Relaxed structures from a DFT study of N on Sb's site in InSb (F-43m)

They can include metastable forms and reference structures, such as a clean host or a free molecule. Learned potentials proposed many of the starting structures, and made any amorphous part.

A periodic cell (In27NSb26, charge +2), relaxed in DD-RSH-CAM:
54
Lattice="9.7811 0 -9.7811 0 9.7811 -9.7811 9.7811 9.7811 0" pbc="T T T"
Sb 17.925 17.891 -17.914
N 12.261 12.245 -17.466
Sb 13.832 13.79 -17.466
In 10.395 12.97 -16.452
In 13.003 10.377 -16.447
In 16.273 12.94 -16.203
In 12.944 16.248 -16.224
Sb 11.448 8.407 -14.866
Sb 8.377 11.478 -14.882
Sb 17.864 14.742 -14.752
Sb 14.721 17.878 -14.77
Sb 14.686 11.448 -14.434
Sb 11.427 14.685 -14.447
In 9.776 9.816 -13.079
In 6.517 6.549 -13.02
In 13.093 13.108 -12.804
Sb 11.298 4.896 -11.587
Sb 4.911 11.313 -11.594
Sb 17.865 11.498 -11.473
Sb 11.502 17.858 -11.451
Sb 14.494 8.09 -11.422
Sb 8.177 8.174 -11.441
Sb 11.385 11.395 -11.367
Sb 8.077 14.486 -11.399
Sb 14.76 14.759 -11.264
In 9.743 6.481 -9.822
In 6.502 9.767 -9.831
In 6.6 3.321 -9.661
In 12.995 9.786 -9.714
In 9.793 13.003 -9.694
In 3.328 6.587 -9.642
Sb 11.389 8.072 -8.167
Sb 14.698 11.403 -8.175
Sb 4.834 8.361 -8.062
Sb 8.089 11.384 -8.149
Sb 11.428 14.679 -8.148
Sb 8.357 4.806 -8.038
In 6.551 6.545 -6.585
In 9.748 9.727 -6.574
In 13.048 13.008 -6.561
In 6.562 0.06 -6.525
In 0.085 6.541 -6.503
Sb 4.883 4.913 -4.995
Sb 11.378 11.375 -4.985
Sb 8.136 8.132 -4.875
In 6.541 3.209 -3.487
In 3.174 6.561 -3.471
In 13.02 9.715 -3.426
In 9.711 13.019 -3.439
In 9.648 6.502 -3.166
In 6.491 9.661 -3.195
In 9.499 9.502 -0.387
In 3.105 3.105 -0.305
In 6.668 6.686 -0.276

A periodic cell (In27NSb26, charge -4), relaxed in DD-RSH-CAM:
54
Lattice="9.7811 0 -9.7811 0 9.7811 -9.7811 9.7811 9.7811 0" pbc="T T T"
In 16.306 16.301 -19.479
In 12.725 12.864 -19.26
In 10.357 10.094 -18.985
Sb 14.609 14.573 -17.958
Sb 17.973 18.051 -18.019
N 11.425 11.814 -17.925
In 12.484 10.107 -16.869
In 10.091 12.863 -16.621
In 9.729 6.627 -16.268
In 6.562 9.754 -16.279
In 13.059 16.234 -16.282
In 16.202 12.958 -16.243
Sb 14.506 11.16 -14.844
Sb 8.245 11.495 -14.779
Sb 11.486 8.273 -14.74
Sb 11.388 14.572 -14.728
Sb 17.942 14.597 -14.687
Sb 14.679 17.909 -14.661
In 12.969 6.538 -13.062
In 9.756 9.762 -13.101
In 13.106 12.955 -13.143
In 3.287 9.755 -12.994
In 16.317 9.859 -13.028
In 6.522 12.994 -13.042
In 16.305 16.222 -13.041
In 9.868 16.303 -13.031
In 19.506 12.971 -12.94
Sb 11.442 4.817 -11.36
Sb 8.143 8.136 -11.427
Sb 14.692 8.131 -11.428
Sb 11.403 11.409 -11.433
Sb 14.661 14.596 -11.402
Sb 8.14 14.692 -11.422
Sb 11.336 18.046 -11.362
Sb 4.793 11.493 -11.314
Sb 18.113 11.184 -11.225
In 9.766 6.47 -9.802
In 3.308 6.626 -9.826
In 6.475 9.762 -9.808
In 13.056 9.773 -9.792
In 16.403 12.973 -9.83
In 9.798 13.078 -9.771
Sb 8.137 11.413 -8.16
Sb 11.411 14.771 -8.154
Sb 8.213 4.819 -8.12
Sb 11.415 8.119 -8.149
Sb 4.838 8.276 -8.072
Sb 14.687 11.419 -8.14
In 6.51 6.535 -6.59
In 3.244 3.301 -6.532
In 9.774 9.773 -6.506
Sb 4.903 4.912 -4.88
Sb 8.141 8.131 -4.867
Sb 11.421 11.416 -4.869

A periodic cell (In27NSb26, charge -3, net moment 1 μB), relaxed in DD-RSH-CAM:
54
Lattice="9.7811 0 -9.7811 0 9.7811 -9.7811 9.7811 9.7811 0" pbc="T T T"
In 16.3 16.302 -19.508
In 12.712 12.665 -19.256
In 10.176 10.096 -19.161
Sb 14.551 14.556 -18.029
Sb 17.981 18.036 -17.993
N 11.414 11.485 -17.934
In 12.634 10.082 -16.719
In 10.085 12.664 -16.64
In 9.744 6.591 -16.286
In 6.543 9.763 -16.275
In 16.216 13.037 -16.306
In 13.031 16.207 -16.314
Sb 14.557 11.306 -14.793
Sb 11.316 14.556 -14.793
Sb 11.455 8.256 -14.748
Sb 8.214 11.47 -14.75
Sb 17.93 14.634 -14.691
Sb 14.646 17.892 -14.694
In 12.977 6.528 -13.057
In 9.745 9.766 -13.084
In 13.043 13.036 -13.135
In 16.294 16.267 -13.051
In 9.768 3.268 -12.97
In 3.289 9.764 -13.012
In 16.299 9.83 -13.046
In 6.516 13.022 -13.049
In 9.841 16.303 -13.044
Sb 8.159 8.113 -11.41
Sb 14.674 8.144 -11.425
Sb 11.402 11.414 -11.445
Sb 14.653 14.633 -11.417
Sb 8.143 14.693 -11.423
Sb 11.353 18.036 -11.355
Sb 11.493 4.791 -11.31
Sb 18.031 11.322 -11.309
Sb 4.82 11.47 -11.346
In 6.589 3.27 -9.792
In 9.78 6.441 -9.785
In 3.282 6.591 -9.816
In 6.489 9.765 -9.82
In 13.041 9.787 -9.789
In 9.785 13.059 -9.785
Sb 11.408 8.126 -8.156
Sb 8.127 11.415 -8.164
Sb 14.688 11.419 -8.15
Sb 11.406 14.728 -8.158
Sb 8.256 4.791 -8.07
Sb 4.826 8.257 -8.11
In 6.507 6.527 -6.585
In 3.249 3.28 -6.528
In 9.777 9.786 -6.52
Sb 4.89 4.913 -4.891
Sb 8.141 8.143 -4.889
Sb 11.412 11.418 -4.869
